Computed properties of Zr3V2S2Se8 (P3m1)

This crystal was modelled from Hf3V2S2Se8 (P3m1; itself made from HfSe2 by substitution) by replacing Hf by Zr.

Structure relaxed by PBE+D3(BJ) in the program GPAW.

Computing times, on virtual CPUs of a shared server
Method | k-points | One run
PBE+D3(BJ) (GPAW) | 11×11×1 | 3.6 min on 8 CPUs
One run is the wall time to compute the 15-atom cell from scratch, at fixed geometry with those k-points, plus any analysis of its bands, orbitals and charges, which differs between methods.

A machine-learned potential finds that this structure, once disturbed, distorts and gains at least 6 meV per atom. The density of states is a broadened average over interpolated bands, and can be 20% or more from the value at the Fermi level itself. The formation energy's elemental references include the S8 molecule. Bulk Zr3V2S2Se8 was computed with parallel spins. At its relaxed geometry under PBE+D3(BJ), one antiparallel start ends within 15 meV per magnetic atom, so the true order is left open.

The crystal is trigonal (P3m1). Its primitive cell in extended XYZ format, in Å:
15
Lattice="3.0968 1.7879 0 -3.0968 1.7879 0 0 0 29.1101" pbc="T T T"
S 0 0 3.999
S 0 0 27.63
V -1.032 1.788 28.868
V -1.032 1.788 23.54
Se 1.032 1.788 1.264
Se 0 0 9.927
Se 1.032 1.788 7.153
Se 0 0 16.029
Se 1.032 1.788 13.266
Se 0 0 22.081
Se 1.032 1.788 19.37
Se 1.032 1.788 25.001
Zr -1.032 1.788 5.463
Zr -1.032 1.788 11.595
Zr -1.032 1.788 17.696

Property | PBE+D3(BJ)
Formation energy (eV/atom) | −1.091
Spin moment per atom (μB) | 0.14
Volume per atom (Å³) | 21.49
Density of states within 0.4 eV of E_F (states/eV per atom) | 0.43

It has no band gap in PBE+D3(BJ), and the states at the Fermi level are mainly V d.